Relaxed structures: Mg2Mo3O8

One point defect at a time was put into Mg2Mo3O8: O vacancy (next to 2 Mg and 2 Mo); O vacancy (next to 1 Mg and 2 Mo). The perfect cell has 26 atoms. Its lattice was held, and the atoms relaxed.

Mg2Mo3O8 (P63mc), relaxed in PBEsol (VASP):
{"group": "P6_3mc", "cell": {"a": 5.745, "c": 10.327}, "sites": [["Mg", "2b", "1/3", "2/3", 0.077], ["Mg", "2b", "1/3", "2/3", 0.4724], ["Mo", "6c", 0.1823, 0.3646, 0.7571], ["O", "2a", 0, 0, 0.1611], ["O", "2b", "1/3", "2/3", 0.8933], ["O", "6c", 0.0336, 0.5168, 0.6263], ["O", "6c", 0.1688, 0.3376, 0.3499]]}

A neutral O vacancy (next to 2 Mg and 2 Mo) in Mg2Mo3O8 (P63mc), 26-atom cell, relaxed in PBEsol (VASP):
25
Lattice="5.7454 0 0 -2.8727 4.9757 0 0 0 10.3274" pbc="T T T"
Mg -0.051 3.346 0.764
O 2.816 0.191 1.334
O 1.527 2.435 1.32
O 4.115 2.441 1.334
O 5.677 0.04 1.688
Mo 1.508 0.949 2.678
Mo 4.109 0.945 2.694
Mo 2.804 3.195 2.678
O -0.06 1.718 3.636
O -1.5 4.183 3.636
O 1.354 4.169 3.636
O 2.787 1.708 4.12
Mg -0.1 3.375 4.835
Mg 2.74 1.735 6.095
O -1.196 2.474 6.421
O 0.132 4.775 6.421
O -2.76 4.911 6.78
Mo 0.083 1.725 7.803
Mo -1.163 3.989 7.756
Mo 1.42 4.041 7.803
O 1.548 0.788 8.719
O 2.964 3.241 8.719
O 4.307 0.831 8.792
O 0.111 3.253 9.189
Mg 2.882 1.653 10.048

A neutral O vacancy (next to 1 Mg and 2 Mo) in Mg2Mo3O8 (P63mc), 26-atom cell, relaxed in PBEsol (VASP):
25
Lattice="5.7454 0 0 -2.8727 4.9757 0 0 0 10.3274" pbc="T T T"
Mg -0.09 3.369 0.794
O 1.533 2.432 1.19
O 2.796 0.224 1.279
O 4.077 2.442 1.279
O 5.638 0.062 1.689
Mo 1.459 1.012 2.617
Mo 2.726 3.206 2.617
Mo 4.036 0.987 2.675
O -0.061 1.662 3.693
O 1.403 4.197 3.693
O 2.708 1.753 4.059
Mg 0.206 3.198 4.986
Mg 2.967 1.604 5.94
O -1.21 2.535 6.446
O 0.072 4.756 6.446
O 1.395 2.512 6.506
O -2.814 4.942 6.823
Mo 0.06 1.775 7.829
Mo -1.239 4.033 7.806
Mo 1.365 4.036 7.829
O 1.511 0.797 8.77
O 4.341 0.811 8.77
O 2.938 3.269 8.77
O 0.047 3.29 9.225
Mg 2.897 1.644 10.026
